Relaxed structures: SrCa2Ni9

In SrCa2Ni9, every Ni atom was replaced by Cu, Pd or Pt. Each began in the structure of SrCa2Ni9, and the atoms and the lattice relaxed within its symmetry.

SrCa2Ni9 (R-3m), spin-polarized, relaxed in PBEsol (Quantum ESPRESSO):
{"group": "R-3m", "cell": {"a": 4.974, "c": 23.874}, "sites": [["Ca", "6c", 0, 0, 0.141], ["Ni", "3b", 0, 0, 0.5], ["Ni", "6c", 0, 0, 0.3322], ["Ni", "18h", 0.0025, 0.5012, 0.0816], ["Sr", "3a", 0, 0, 0]]}

SrCa2Pt9 (R-3m), held on the lattice of SrCa2Ni9, relaxed in PBEsol (Quantum ESPRESSO):
{"group": "R-3m", "cell": {"a": 4.974, "c": 23.874}, "sites": [["Ca", "6c", 0, 0, 0.1417], ["Pt", "3b", 0, 0, 0.5], ["Pt", "6c", 0, 0, 0.3335], ["Pt", "18h", 0.0056, 0.5028, 0.9142], ["Sr", "3a", 0, 0, 0]]}
